Crystal record: Mg5S3Se2 (Immm)

Mg5S3Se2 was built from Pb5S3Se2 (Immm; itself made from PbS by substitution) by replacing Pb by Mg.

Structure relaxed by PBEsol in our DFT code. Also run on that structure: G0W0@PBE (VASP) and r2SCAN (VASP). Relaxed separately: the machine-learned potential PET-MAD-S 1.6.

Computing times, on virtual CPUs of a shared AMD EPYC server
Method | k-points | One run
PBEsol (our DFT code) | 7×7×7 | 48 s on 1 CPU
r2SCAN (VASP) | 7×7×7 | not given
PBE0 (our DFT code) | 4×4×4 | 62 s on 2 CPUs
HSE06 (our DFT code) | 4×4×4 | 58 s on 2 CPUs
G0W0@PBE (VASP) | 4×4×4 | not given
evGW0@PBEsol (VASP) | 4×4×4 | not given
PET-MAD-S 1.6 | n/a | under 1 s on 1 CPU
One run is the wall time to compute the 10-atom cell from scratch, at fixed geometry with those k-points, plus any analysis of its bands, orbitals and charges, which differs between methods. Semilocal runs correct the energies, forces and stresses of HSE06 (our DFT code) for a coarse k-mesh, and a single run's time leaves them out.

The G0W0@PBE gap is rough, as its basis and k-mesh aren't fully converged. The formation energy's elemental references include the S8 molecule.

The crystal is orthorhombic, Immm (No. 71), with a = 3.735 Å, b = 5.297 Å, c = 18.719 Å. Its sites are S 4j (0, 1/2, 0.0967), 2b (1/2, 0, 0); Se 4j (1/2, 0, 0.1994); Mg 4i (0, 0, 0.0960), 2c (0, 0, 1/2), 4i (0, 0, 0.3061).

Property | Method and value
Band gap (eV) | PBEsol gives 1.92, G0W0@PBE gives 3.19, r2SCAN gives 2.61
Formation energy (eV/atom) | PBEsol gives −1.394, PET-MAD-S 1.6 gives −1.603
Volume per atom (Å³) | PBEsol gives 18.52, PET-MAD-S 1.6 gives 18.80
Bulk modulus (GPa) | PBEsol gives 72, PET-MAD-S 1.6 gives 73
Harmonic-mean hole mass (m_e) | PBEsol gives 0.57
Shear modulus (GPa) | PBEsol gives 50, PET-MAD-S 1.6 gives 51
Debye temperature from elasticity (K) | PBEsol gives 480, PET-MAD-S 1.6 gives 485
Highest TO phonon at Γ (cm⁻¹) | PBEsol gives 333, PET-MAD-S 1.6 gives 340

In PBEsol the gap is direct; the valence edge is mainly Se p; the conduction edge is mainly Mg s. The self-consistent evGW0@PBEsol in the program VASP gives a band gap of 3.24 eV.

At 0 K, PBEsol finds no imaginary vibration at the zone centre.